Relaxed structures: Zr2TiPtSi4

The amount of As in strained Zr2TiPtSi4 was varied, by putting it in place of one Si atom (site 2 of 4) in cells of 32, 16 and 8 atoms. In each cell the atoms and the lattice normal to the strained plane relaxed.

Zr2TiPtSi4 (Pm), under -2% of biaxial strain in the (001) plane (on the ordered crystal's own axes), relaxed in PBEsol (VASP):
{"group": "Pm", "cell": {"a": 4.974, "b": 3.655, "c": 7.06, "beta": 90.9}, "sites": [["Pt", "1b", 0.1239, 0.5, 0.8783], ["Si", "1a", 0.1336, 0, 0.5528], ["Si", "1a", 0.3515, 0, 0.0289], ["Si", "1b", 0.6539, 0.5, 0.9529], ["Si", "1b", 0.8626, 0.5, 0.4378], ["Ti", "1a", 0.8613, 0, 0.1727], ["Zr", "1a", 0.6372, 0, 0.675], ["Zr", "1b", 0.376, 0.5, 0.3017]]}

As substituting for Si (site 2 of 4) in Zr2TiPtSi4 (Pm), under -2% of biaxial strain in the (001) plane (on the ordered crystal's own axes), 6.25% As, relaxed in PBEsol (VASP):
32
Lattice="0 -4.8261 -7.1717 0 5.1219 -7.1024 7.31 4.974 0.0347" pbc="T T T"
Ti 0 -0.419 -13.038
Zr 1.819 2.113 -12.119
Si 1.834 -0.464 -11.152
Si 5.476 4.51 -11.117
Si 0 0.881 -10.34
Si 3.651 0.887 -10.335
Zr 0 -1.619 -9.465
Zr 0 3.398 -9.433
Zr 3.65 3.369 -9.419
Pt 1.823 0.795 -8.013
Pt 5.487 5.769 -7.978
Pt 5.454 0.75 -7.873
Pt 1.856 5.724 -7.839
Si 1.827 -1.559 -7.487
Si 5.483 3.415 -7.452
Si 1.818 3.387 -7.447
Si 5.492 8.361 -7.412
Si 0 -3.073 -6.961
Si 0 1.892 -6.919
Si 3.645 1.916 -6.913
Si 3.665 6.89 -6.878
Ti 0 -0.562 -5.918
Ti 3.655 -0.558 -5.925
Ti 3.655 4.416 -5.89
Zr 1.844 1.972 -4.995
Zr 5.491 1.965 -4.982
Zr 5.466 6.946 -4.961
Si 1.881 -0.626 -4.052
Si 5.428 4.348 -4.017
As 0 0.761 -3.263
Si 3.659 0.739 -3.198
Zr 3.66 3.221 -2.282

As substituting for Si (site 2 of 4) in Zr2TiPtSi4 (Pm), under -2% of biaxial strain in the (001) plane (on the ordered crystal's own axes), 12.5% As, relaxed in PBEsol (VASP):
16
Lattice="3.655 -4.974 -0.044 3.655 4.974 0.044 3.655 -0.1355 7.2108" pbc="T T T"
Si 3.655 -3.233 0.136
Si 3.655 1.806 0.278
Ti 7.31 -0.694 1.194
Ti 3.655 -0.713 1.251
Zr 5.441 -3.153 2.115
Zr 5.524 1.821 2.159
Si 5.552 -0.781 3.117
Si 5.412 4.193 3.161
As 3.655 0.619 3.871
Si 7.31 0.606 4.015
Zr 7.31 -1.924 4.861
Zr 7.31 3.12 4.915
Pt 5.548 0.484 6.45
Pt 9.071 0.484 6.45
Si 5.492 -1.859 6.856
Si 9.128 -1.859 6.856

As substituting for Si (site 2 of 4) in Zr2TiPtSi4 (Pm), under -2% of biaxial strain in the (001) plane (on the ordered crystal's own axes), 25% As, relaxed in PBEsol (VASP):
8
Lattice="-3.655 0 0 0 -4.9782 -0.2616 0 0.1878 7.3549" pbc="T T T"
Si 0 -3.064 0.122
Ti 0 -0.636 1.177
Zr -1.827 -3.102 2.036
Si -1.827 -0.758 3.092
As 0 -4.319 3.816
Zr 0 -1.91 4.812
Pt -1.827 -3.985 6.486
Si -1.827 -1.388 6.833
